Relaxed structures: Hg2Zn5S5Se2

Biaxial strain was applied to Hg2Zn5S5Se2 in the (0001) plane. Positive strain is tensile. Indices refer to the conventional cell of the ordered crystal (R3m). The atoms and the rest of the lattice relaxed, so that the only stress is the imposed one.

Hg2Zn5S5Se2 (R3m), relaxed in HSE06 (VASP):
{"group": "R3m", "cell": {"a": 3.983, "c": 68.758}, "sites": [["Hg", "3a", 0, 0, 0.5708], ["Hg", "3a", 0, 0, 0.7151], ["S", "3a", 0, 0, 0.0333], ["S", "3a", 0, 0, 0.178], ["S", "3a", 0, 0, 0.3223], ["S", "3a", 0, 0, 0.752], ["S", "3a", 0, 0, 0.889], ["Se", "3a", 0, 0, 0.4648], ["Se", "3a", 0, 0, 0.6091], ["Zn", "3a", 0, 0, 0.144], ["Zn", "3a", 0, 0, 0.2883], ["Zn", "3a", 0, 0, 0.4289], ["Zn", "3a", 0, 0, 0.855], ["Zn", "3a", 0, 0, 0.9993]]}

Hg2Zn5S5Se2 (R3m), -0.8% biaxial strain in the (0001) plane, relaxed in HSE06 (VASP):
{"group": "R3m", "cell": {"a": 3.952, "c": 69.137}, "sites": [["Hg", "3a", 0, 0, 0.571], ["Hg", "3a", 0, 0, 0.7154], ["S", "3a", 0, 0, 0.0332], ["S", "3a", 0, 0, 0.1779], ["S", "3a", 0, 0, 0.3222], ["S", "3a", 0, 0, 0.7519], ["S", "3a", 0, 0, 0.8889], ["Se", "3a", 0, 0, 0.4646], ["Se", "3a", 0, 0, 0.609], ["Zn", "3a", 0, 0, 0.1441], ["Zn", "3a", 0, 0, 0.2884], ["Zn", "3a", 0, 0, 0.429], ["Zn", "3a", 0, 0, 0.8551], ["Zn", "3a", 0, 0, 0.9994]]}

Hg2Zn5S5Se2 (R3m), -0.8% biaxial strain in the (0001) plane, relaxed in PBEsol (VASP):
{"group": "R3m", "cell": {"a": 3.909, "c": 68.545}, "sites": [["Hg", "3a", 0, 0, 0.2844], ["Hg", "3a", 0, 0, 0.4289], ["S", "3a", 0, 0, 0.1115], ["S", "3a", 0, 0, 0.2479], ["S", "3a", 0, 0, 0.6778], ["S", "3a", 0, 0, 0.8222], ["S", "3a", 0, 0, 0.9671], ["Se", "3a", 0, 0, 0.3909], ["Se", "3a", 0, 0, 0.5354], ["Zn", "3a", 0, 0, 0.0007], ["Zn", "3a", 0, 0, 0.1451], ["Zn", "3a", 0, 0, 0.5709], ["Zn", "3a", 0, 0, 0.7115], ["Zn", "3a", 0, 0, 0.8559]]}

Hg2Zn5S5Se2 (R3m), -0.8% biaxial strain in the (0001) plane, relaxed in r2SCAN (VASP):
{"group": "R3m", "cell": {"a": 3.93, "c": 69.009}, "sites": [["Hg", "3a", 0, 0, 0.5712], ["Hg", "3a", 0, 0, 0.7157], ["S", "3a", 0, 0, 0.0328], ["S", "3a", 0, 0, 0.1777], ["S", "3a", 0, 0, 0.3222], ["S", "3a", 0, 0, 0.7522], ["S", "3a", 0, 0, 0.8884], ["Se", "3a", 0, 0, 0.4646], ["Se", "3a", 0, 0, 0.6092], ["Zn", "3a", 0, 0, 0.1441], ["Zn", "3a", 0, 0, 0.2885], ["Zn", "3a", 0, 0, 0.4292], ["Zn", "3a", 0, 0, 0.8549], ["Zn", "3a", 0, 0, 0.9993]]}

Hg2Zn5S5Se2 (R3m), +0.8% biaxial strain in the (0001) plane, relaxed in HSE06 (VASP):
{"group": "R3m", "cell": {"a": 4.015, "c": 68.392}, "sites": [["Hg", "3a", 0, 0, 0.2851], ["Hg", "3a", 0, 0, 0.4294], ["S", "3a", 0, 0, 0.1108], ["S", "3a", 0, 0, 0.2479], ["S", "3a", 0, 0, 0.6776], ["S", "3a", 0, 0, 0.8219], ["S", "3a", 0, 0, 0.9665], ["Se", "3a", 0, 0, 0.3908], ["Se", "3a", 0, 0, 0.5351], ["Zn", "3a", 0, 0, 0.0007], ["Zn", "3a", 0, 0, 0.145], ["Zn", "3a", 0, 0, 0.5712], ["Zn", "3a", 0, 0, 0.7119], ["Zn", "3a", 0, 0, 0.8561]]}

Hg2Zn5S5Se2 (R3m), +0.8% biaxial strain in the (0001) plane, relaxed in PBEsol (VASP):
{"group": "R3m", "cell": {"a": 3.972, "c": 67.751}, "sites": [["Hg", "3a", 0, 0, 0.2849], ["Hg", "3a", 0, 0, 0.4293], ["S", "3a", 0, 0, 0.1112], ["S", "3a", 0, 0, 0.2477], ["S", "3a", 0, 0, 0.6775], ["S", "3a", 0, 0, 0.8219], ["S", "3a", 0, 0, 0.9668], ["Se", "3a", 0, 0, 0.3907], ["Se", "3a", 0, 0, 0.5351], ["Zn", "3a", 0, 0, 0.0009], ["Zn", "3a", 0, 0, 0.1452], ["Zn", "3a", 0, 0, 0.5711], ["Zn", "3a", 0, 0, 0.7117], ["Zn", "3a", 0, 0, 0.8561]]}

Hg2Zn5S5Se2 (R3m), +0.8% biaxial strain in the (0001) plane, relaxed in r2SCAN (VASP):
{"group": "R3m", "cell": {"a": 3.993, "c": 68.261}, "sites": [["Hg", "3a", 0, 0, 0.2848], ["Hg", "3a", 0, 0, 0.4292], ["S", "3a", 0, 0, 0.1113], ["S", "3a", 0, 0, 0.2476], ["S", "3a", 0, 0, 0.6776], ["S", "3a", 0, 0, 0.822], ["S", "3a", 0, 0, 0.9669], ["Se", "3a", 0, 0, 0.3906], ["Se", "3a", 0, 0, 0.5351], ["Zn", "3a", 0, 0, 0.0008], ["Zn", "3a", 0, 0, 0.1452], ["Zn", "3a", 0, 0, 0.571], ["Zn", "3a", 0, 0, 0.7117], ["Zn", "3a", 0, 0, 0.8561]]}

Hg2Zn5S5Se2 (R3m), +1.6% biaxial strain in the (0001) plane, relaxed in HSE06 (VASP):
{"group": "R3m", "cell": {"a": 4.047, "c": 68.031}, "sites": [["Hg", "3a", 0, 0, 0.5704], ["Hg", "3a", 0, 0, 0.7147], ["S", "3a", 0, 0, 0.0336], ["S", "3a", 0, 0, 0.1783], ["S", "3a", 0, 0, 0.3225], ["S", "3a", 0, 0, 0.7521], ["S", "3a", 0, 0, 0.8893], ["Se", "3a", 0, 0, 0.465], ["Se", "3a", 0, 0, 0.6093], ["Zn", "3a", 0, 0, 0.1438], ["Zn", "3a", 0, 0, 0.288], ["Zn", "3a", 0, 0, 0.4288], ["Zn", "3a", 0, 0, 0.8549], ["Zn", "3a", 0, 0, 0.9992]]}

Hg2Zn5S5Se2 (R3m), +1.6% biaxial strain in the (0001) plane, relaxed in PBEsol (VASP):
{"group": "R3m", "cell": {"a": 4.004, "c": 67.363}, "sites": [["Hg", "3a", 0, 0, 0.2851], ["Hg", "3a", 0, 0, 0.4295], ["S", "3a", 0, 0, 0.111], ["S", "3a", 0, 0, 0.2476], ["S", "3a", 0, 0, 0.6774], ["S", "3a", 0, 0, 0.8218], ["S", "3a", 0, 0, 0.9666], ["Se", "3a", 0, 0, 0.3906], ["Se", "3a", 0, 0, 0.535], ["Zn", "3a", 0, 0, 0.0009], ["Zn", "3a", 0, 0, 0.1453], ["Zn", "3a", 0, 0, 0.5712], ["Zn", "3a", 0, 0, 0.7118], ["Zn", "3a", 0, 0, 0.8562]]}

Hg2Zn5S5Se2 (R3m), +1.6% biaxial strain in the (0001) plane, relaxed in r2SCAN (VASP):
{"group": "R3m", "cell": {"a": 4.025, "c": 67.866}, "sites": [["Hg", "3a", 0, 0, 0.285], ["Hg", "3a", 0, 0, 0.4294], ["S", "3a", 0, 0, 0.1111], ["S", "3a", 0, 0, 0.2476], ["S", "3a", 0, 0, 0.6775], ["S", "3a", 0, 0, 0.8219], ["S", "3a", 0, 0, 0.9668], ["Se", "3a", 0, 0, 0.3905], ["Se", "3a", 0, 0, 0.535], ["Zn", "3a", 0, 0, 0.0009], ["Zn", "3a", 0, 0, 0.1453], ["Zn", "3a", 0, 0, 0.5711], ["Zn", "3a", 0, 0, 0.7118], ["Zn", "3a", 0, 0, 0.8562]]}

Hg2Zn5S5Se2 (R3m), +1.6% biaxial strain in the (0001) plane, other dimensions held, relaxed in HSE06 (VASP):
{"group": "R3m", "cell": {"a": 4.047, "c": 68.762}, "sites": [["Hg", "3a", 0, 0, 0.5705], ["Hg", "3a", 0, 0, 0.7148], ["S", "3a", 0, 0, 0.0335], ["S", "3a", 0, 0, 0.1781], ["S", "3a", 0, 0, 0.3224], ["S", "3a", 0, 0, 0.752], ["S", "3a", 0, 0, 0.8893], ["Se", "3a", 0, 0, 0.4649], ["Se", "3a", 0, 0, 0.6092], ["Zn", "3a", 0, 0, 0.1439], ["Zn", "3a", 0, 0, 0.2881], ["Zn", "3a", 0, 0, 0.4289], ["Zn", "3a", 0, 0, 0.855], ["Zn", "3a", 0, 0, 0.9993]]}

Hg2Zn5S5Se2 (R3m), +1.6% biaxial strain in the (0001) plane, other dimensions held, relaxed in PBEsol (VASP):
{"group": "R3m", "cell": {"a": 4.004, "c": 68.147}, "sites": [["Hg", "3a", 0, 0, 0.285], ["Hg", "3a", 0, 0, 0.4294], ["S", "3a", 0, 0, 0.1111], ["S", "3a", 0, 0, 0.2478], ["S", "3a", 0, 0, 0.6775], ["S", "3a", 0, 0, 0.8219], ["S", "3a", 0, 0, 0.9667], ["Se", "3a", 0, 0, 0.3907], ["Se", "3a", 0, 0, 0.5351], ["Zn", "3a", 0, 0, 0.0008], ["Zn", "3a", 0, 0, 0.1452], ["Zn", "3a", 0, 0, 0.5711], ["Zn", "3a", 0, 0, 0.7117], ["Zn", "3a", 0, 0, 0.8561]]}

Hg2Zn5S5Se2 (R3m), +1.6% biaxial strain in the (0001) plane, other dimensions held, relaxed in r2SCAN (VASP):
{"group": "R3m", "cell": {"a": 4.025, "c": 68.628}, "sites": [["Hg", "3a", 0, 0, 0.2849], ["Hg", "3a", 0, 0, 0.4293], ["S", "3a", 0, 0, 0.1112], ["S", "3a", 0, 0, 0.2477], ["S", "3a", 0, 0, 0.6776], ["S", "3a", 0, 0, 0.822], ["S", "3a", 0, 0, 0.9668], ["Se", "3a", 0, 0, 0.3906], ["Se", "3a", 0, 0, 0.5351], ["Zn", "3a", 0, 0, 0.0008], ["Zn", "3a", 0, 0, 0.1452], ["Zn", "3a", 0, 0, 0.571], ["Zn", "3a", 0, 0, 0.7117], ["Zn", "3a", 0, 0, 0.8561]]}
